Computed properties of Cs4Te3Se (Pm)

Cs4Te3Se was modelled from CsTe (Pbam) by replacing 25% of the Te by Se in an ordered pattern.

How was it computed?
Structure relaxed by r2SCAN in the program VASP. Relaxed separately: the hybrid HSE06 (VASP), PBEsol (Quantum ESPRESSO) and the machine-learned potential PET-MAD-S 1.6.

Computing times, on virtual CPUs of a shared Intel Xeon server
Method | k-points | One run
r2SCAN (VASP) | 4×2×5 | not given
PBEsol (Quantum ESPRESSO) | 4×2×5 | 3.6 min on 2 CPUs
r2SCAN+D3(BJ) (GPAW) | 4×2×5 | not given
HLE17 (VASP) | 4×2×5 | not given
HSE06 (VASP) | 2×1×3 | not given
PET-MAD-S 1.6 | n/a | under 1 s on 1 CPU
One run is the wall time to compute the 8-atom cell from scratch, at fixed geometry with those k-points, plus any analysis of its bands, orbitals and charges, which differs between methods. Semilocal runs correct the energies, forces and stresses of HSE06 (VASP) for a coarse k-mesh, and a single run's time leaves them out.

Spin-orbit coupling is left out of the properties listed below, though the crystal holds Te. The HSE06 k-mesh is coarse, which can put its gap about 0.1 eV off.

What does the calculation predict?
Property | r2SCAN | HSE06 | PBEsol | PET-MAD-S 1.6
Band gap (eV) | 1.32 | 1.89 | 1.02 | n/a
Formation energy (eV/atom) | −1.090 | −0.999 | −0.887 | −1.112
Volume per atom (Å³) | 44.55 | 45.33 | 41.14 | 43.70
Bulk modulus (GPa) | 12 | 9 | 13 | 14
Harmonic-mean electron mass (m_e) | 1.154 | n/a | n/a | n/a
Harmonic-mean hole mass (m_e) | 0.72 | n/a | n/a | n/a

In r2SCAN the gap is indirect; the valence edge is mainly Te p; the conduction edge is mainly Te p. HLE17 in the program VASP disagrees on the harmonic-mean electron mass, giving 1.864 m_e.

What is known of its stability?
At 0 K, PBEsol finds no imaginary vibration at the zone centre.

Where are the atoms?
The crystal is monoclinic, Pm (No. 6), with a = 6.193 Å, b = 4.984 Å, c = 11.548 Å, β = 90.8°. Its sites are Se 1b (0.113, 1/2, 0.4114); Te 1b (0.864, 1/2, 0.5921), 1b (0.641, 1/2, 0.0969), 1b (0.363, 1/2, 0.9028); Cs 1a (0.174, 0, 0.1457), 1a (0.835, 0, 0.8614), 1a (0.683, 0, 0.3624), 1a (0.326, 0, 0.6274).